MgIrZn2O6 (R3)

The starting structure is a calculated one from the Alexandria database (agm004950668).

The geometry is from r2SCAN (VASP, 520 eV cutoff) under symmetry constraints. Values from the machine-learned potential MACE-MPA-0 follow a separate relaxation.

Computing times, on virtual CPUs of a shared Intel Xeon server
Method | k-points | One run
r2SCAN (VASP) | 8×8×8 | not given
r2SCAN (GPAW) | 8×8×8 | 6.8 min on 8 CPUs
MS1 (VASP) | 8×8×8 | not given
MACE-MPA-0 | n/a | under 1 s on 1 CPU
One run is the wall time to compute the 10-atom cell from scratch, at fixed geometry with those k-points, plus any analysis of its bands, orbitals and charges, which differs between methods.

The density of states is a broadened average over interpolated bands, and can be 20% or more from the value at the Fermi level itself.

Property | Method and value
Formation energy (eV/atom) | r2SCAN gives −1.489, MACE-MPA-0 gives −1.454
Volume per atom (Å³) | r2SCAN gives 10.48, MACE-MPA-0 gives 10.90
Bulk modulus (GPa) | MACE-MPA-0 gives 138
Density of states at E_F (states/eV per atom) | r2SCAN gives 0.63

It has no band gap in r2SCAN, and the states at the Fermi level are mainly Ir d and O p.

At 0 K, MACE-MPA-0 finds no imaginary vibration in a supercell of 80 atoms.

Trigonal, R3 (No. 146, hexagonal axes), with a = 5.168 Å, c = 13.589 Å
O 9b (0.0260, 0.6488, 0.2588), 9b (0.0342, 0.3340, 0.0957)
Mg 3a (0, 0, 0.0003)
Zn 3a (0, 0, 0.2197), 3a (0, 0, 0.7210)
Ir 3a (0, 0, 0.5050)